Computed properties of RuRhCo2 (R-3m)

RuRhCo2 was derived from IrRhCo2 (R-3m; itself made from Co by substitution) by replacing Ir by Ru.

We optimised the atoms and lattice with plane-wave PBEsol in VASP, keeping the symmetry. For comparison we relaxed it with the machine-learned potential MACE-MPA-0.

Computing times, on virtual CPUs of a shared server
Method | k-points | One run
PBEsol (VASP) | 17×17×17 | 4.1 min on 4 CPUs
MACE-MPA-0 | n/a | under 1 s on 1 CPU
One run is the wall time to compute the 4-atom cell from scratch, at fixed geometry with those k-points, plus any analysis of its bands, orbitals and charges, which differs between methods.

The density of states is a broadened average over interpolated bands, and can be 20% or more from the value at the Fermi level itself. The Fermi velocity is from interpolated bands, which at times puts it 10 to 20% too low. Bulk RuRhCo2 was computed with parallel spins. At its relaxed geometry under PBEsol, the lower of two antiparallel starts ends within 15 meV per magnetic atom, so the true order is left open.

Property | PBEsol | MACE-MPA-0
Formation energy (eV/atom) | 0.142 | 0.146
Spin moment per atom (μB) | 0.65 | n/a
Volume per atom (Å³) | 12.00 | 12.75
Bulk modulus (GPa) | n/a | 231
Density of states at E_F (states/eV per atom) | 1.39 | n/a
Mean Fermi velocity (10⁵ m/s) | 3.5 | n/a

It has no band gap in PBEsol. In Quantum ESPRESSO, PBEsol gives a spin moment per atom of 0.76 μB.

At 0 K, MACE-MPA-0 finds no imaginary vibration in a supercell of 64 atoms. In PBEsol it is unstable against its elements.

The crystal is trigonal (R-3m). Its primitive cell in extended XYZ format, in Å:
4
Lattice="0 2.2433 1.2952 0 0 -2.5903 -8.2621 -0.7478 1.2952" pbc="T T T"
Co -2.087 1.496 0
Co -6.175 0 0
Rh 0 0 0
Ru -4.131 0.748 1.295